Crystal record: TiSnS3Se (Cm)

This crystal was modelled from HfZrS3Se (Cm; itself made from HfS2 by substitution) by replacing Hf by Ti, then replacing Zr by Sn.

The geometry is from r2SCAN+rVV10 (our DFT code, 500 eV cutoff) under symmetry constraints. Single-point runs followed with vdW-DF-cx+SOC (VASP). Values from rVV10 (our DFT code) follow a separate relaxation.

Computing times, on virtual CPUs of a shared AMD EPYC server
Method | k-points | One run
r2SCAN+rVV10 (our DFT code) | 10×6×10 | 2.2 min on 1 CPU
r2SCAN+rVV10 (VASP) | 10×6×10 | not given
rVV10 (our DFT code) | 10×6×10 | 1.7 min on 1 CPU
vdW-DF-cx+SOC (VASP) | 10×6×10 | not given
r2SCAN (our DFT code) | 10×6×10 | 2 min on 1 CPU
MN15-L (VASP) | 10×6×10 | not given
HSE03 (our DFT code) | 6×4×6 | 75 s on 2 CPUs
HSE06 (our DFT code) | 10×6×10 | 78 s on 8 CPUs
PBEsol+DMFT (w2dynamics) | 10×6×10 | not given
One run is the wall time to compute the 6-atom cell from scratch, at fixed geometry with those k-points, plus any analysis of its bands, orbitals and charges, which differs between methods. DMFT's k-points and times are for primitive cells, which can have fewer atoms, and one run covers its bands and all the iterations of its loop.

The formation energy's elemental references include the S8 molecule. The density of states is a broadened average over interpolated bands, and can be 20% or more from the value at the Fermi level itself.

Method | Formation energy (eV/atom) | Volume per atom (Å³) | Density of states at E_F (states/eV per atom)
r2SCAN+rVV10 | −0.969 | 22.27 | 0.15
rVV10 | −0.835 | 22.90 | 0.21
vdW-DF-cx+SOC | n/a | n/a | 0.22

It has no band gap in r2SCAN+rVV10, and the states at the Fermi level are mainly S p and Se p. Dynamical mean-field theory (PBEsol+DMFT in w2dynamics; U = 3.7 eV and J = 0.57 eV on Ti d; a static U of 3 eV on S p and 3 eV on Se p) describes the paramagnet at 600 K. Such results depend on U and J, and some true Mott insulators stay metals. The paramagnet is a Fermi liquid. It has a mass enhancement of 1.0 and no large unscreened d moment.

The crystal is monoclinic (Cm). Its primitive cell in POSCAR format:
TiSnS3Se
1.0
0 3.5605 0
-2.9589 0 5.5773
3.815 -1.7802 5.4951
S Se Sn Ti
3 1 1 1
Direct
0.38 0.9442 0.7599
0.6181 0.0714 0.2363
0.8792 0.4625 0.7583
0.129 0.5214 0.258
0.0061 0.9899 0.0123
0.4876 0.5106 0.9751